Relaxed structures: WMo3S8

One point defect at a time was put into WMo3S8: W-on-Mo antisite (site 2 of 2); W vacancy. The perfect cell has 48 atoms. Its lattice was held, and the atoms relaxed.

A neutral W-on-Mo antisite (site 2 of 2) in WMo3S8 (P-6m2), 48-atom cell, relaxed in PBE+D3(BJ) (VASP):
{"group": "P-6m2", "cell": {"a": 6.299, "c": 24.168}, "sites": [["Mo", "2h", "1/3", "2/3", 0.2502], ["Mo", "3k", 0.0009, 0.5004, 0.5], ["Mo", "6n", 0.3333, 0.1667, 0.2502], ["S", "2g", 0, 0, 0.1855], ["S", "2g", 0, 0, 0.315], ["S", "2h", "1/3", "2/3", 0.0652], ["S", "2h", "1/3", "2/3", 0.4351], ["S", "6n", 0.0001, 0.5, 0.315], ["S", "6n", 0.3333, 0.1667, 0.0652], ["S", "6n", 0.3334, 0.1667, 0.4351], ["S", "6n", 0.5, 0, 0.1855], ["W", "1a", 0, 0, 0], ["W", "1b", 0, 0, 0.5], ["W", "3j", 0, 0.5, 0]]}

A neutral W vacancy in WMo3S8 (P-6m2), 48-atom cell, relaxed in PBE+D3(BJ) (VASP):
{"group": "P-6m2", "cell": {"a": 6.299, "c": 24.168}, "sites": [["Mo", "1b", 0, 0, 0.5], ["Mo", "2h", "1/3", "2/3", 0.2499], ["Mo", "3k", 0, 0.5, 0.5], ["Mo", "6n", 0.3334, 0.1667, 0.2498], ["S", "2g", 0, 0, 0.1851], ["S", "2g", 0, 0, 0.3146], ["S", "2h", "1/3", "2/3", 0.063], ["S", "2h", "1/3", "2/3", 0.4352], ["S", "6n", 0, 0.5, 0.185], ["S", "6n", "1/3", "1/6", 0.4352], ["S", "6n", 0.3343, 0.1672, 0.0648], ["S", "6n", 0.5, 0.0001, 0.3146], ["W", "3j", 0.5071, 0.0142, 0]]}
